Relaxed structures: Ti4Pd3Pt

In Ti4Pd3Pt, every Ti atom was replaced by V, Mo or Ta. Each began in the structure of Ti4Pd3Pt, and the atoms and the lattice relaxed within its symmetry.

Ti4Pd3Pt (Fmm2), relaxed in SOGGA (VASP):
{"group": "Fmm2", "cell": {"a": 5.488, "b": 9.067, "c": 9.618}, "sites": [["Pd", "4a", 0, 0, 0.9649], ["Pd", "8c", 0, 0.2475, 0.2826], ["Pt", "4a", 0, 0, 0.472], ["Ti", "8b", 0.25, 0.25, 0.0248], ["Ti", "8d", 0.2492, 0, 0.7241]]}

V4Pd3Pt (Fmm2), relaxed in PBEsol (VASP):
{"group": "Fmm2", "cell": {"a": 5.311, "b": 8.668, "c": 9.499}, "sites": [["Pd", "4a", 0, 0, 0.9608], ["Pd", "8c", 0, 0.2494, 0.2869], ["Pt", "4a", 0, 0, 0.4651], ["V", "8b", 0.25, 0.25, 0.0404], ["V", "8d", 0.2488, 0, 0.7098]]}

V4Pd3Pt (Fmm2), relaxed in SOGGA (VASP):
{"group": "Fmm2", "cell": {"a": 5.296, "b": 8.654, "c": 9.465}, "sites": [["Pd", "4a", 0, 0, 0.9606], ["Pd", "8c", 0, 0.2494, 0.2871], ["Pt", "4a", 0, 0, 0.4648], ["V", "8b", 0.25, 0.25, 0.0402], ["V", "8d", 0.2489, 0, 0.7099]]}

Mo4Pd3Pt (Fmm2), relaxed in PBEsol (VASP):
{"group": "Fmm2", "cell": {"a": 5.42, "b": 8.873, "c": 9.807}, "sites": [["Mo", "8b", 0.25, 0.25, 0.0444], ["Mo", "8d", 0.2493, 0, 0.7059], ["Pd", "4a", 0, 0, 0.9546], ["Pd", "8c", 0, 0.2491, 0.2943], ["Pt", "4a", 0, 0, 0.4562]]}

Mo4Pd3Pt (Fmm2), relaxed in SOGGA (VASP):
{"group": "Fmm2", "cell": {"a": 5.402, "b": 8.849, "c": 9.773}, "sites": [["Mo", "8b", 0.25, 0.25, 0.0442], ["Mo", "8d", 0.2494, 0, 0.7061], ["Pd", "4a", 0, 0, 0.9546], ["Pd", "8c", 0, 0.2491, 0.2944], ["Pt", "4a", 0, 0, 0.4561]]}

Ta4Pd3Pt (Fmm2), unstable to distortion according to a learned potential, relaxed in PBEsol (VASP):
{"group": "Fmm2", "cell": {"a": 5.56, "b": 9.183, "c": 9.933}, "sites": [["Pd", "4a", 0, 0, 0.9596], ["Pd", "8c", 0, 0.2498, 0.2886], ["Pt", "4a", 0, 0, 0.4626], ["Ta", "8b", 0.25, 0.25, 0.0346], ["Ta", "8d", 0.2499, 0, 0.7157]]}

Ta4Pd3Pt (Fmm2), unstable to distortion according to a learned potential, relaxed in SOGGA (VASP):
{"group": "Fmm2", "cell": {"a": 5.544, "b": 9.165, "c": 9.902}, "sites": [["Pd", "4a", 0, 0, 0.9595], ["Pd", "8c", 0, 0.2498, 0.2888], ["Pt", "4a", 0, 0, 0.4624], ["Ta", "8b", 0.25, 0.25, 0.0345], ["Ta", "8d", 0.2499, 0, 0.7157]]}

V4Pd3Pt (Fmm2), held on the lattice of Ti4Pd3Pt, spin-polarized, relaxed in r2SCAN (VASP):
{"group": "Fmm2", "cell": {"a": 5.554, "b": 9.172, "c": 9.72}, "sites": [["Pd", "4a", 0, 0, 0.9602], ["Pd", "8c", 0, 0.2482, 0.2885], ["Pt", "4a", 0, 0, 0.4634], ["V", "8b", 0.25, 0.25, 0.0379], ["V", "8d", 0.2495, 0, 0.7118]]}

V4Pd3Pt (Fmm2), held on the lattice of Ti4Pd3Pt, spin-polarized, relaxed in PBEsol (VASP):
{"group": "Fmm2", "cell": {"a": 5.502, "b": 9.087, "c": 9.651}, "sites": [["Pd", "4a", 0, 0, 0.9612], ["Pd", "8c", 0, 0.2475, 0.2864], ["Pt", "4a", 0, 0, 0.4671], ["V", "8b", 0.25, 0.25, 0.0374], ["V", "8d", 0.2476, 0, 0.712]]}

V4Pd3Pt (Fmm2), held on the lattice of Ti4Pd3Pt, spin-polarized, relaxed in SOGGA (VASP):
{"group": "Fmm2", "cell": {"a": 5.488, "b": 9.067, "c": 9.618}, "sites": [["Pd", "4a", 0, 0, 0.961], ["Pd", "8c", 0, 0.2477, 0.2868], ["Pt", "4a", 0, 0, 0.4664], ["V", "8b", 0.25, 0.25, 0.0373], ["V", "8d", 0.2485, 0, 0.7122]]}
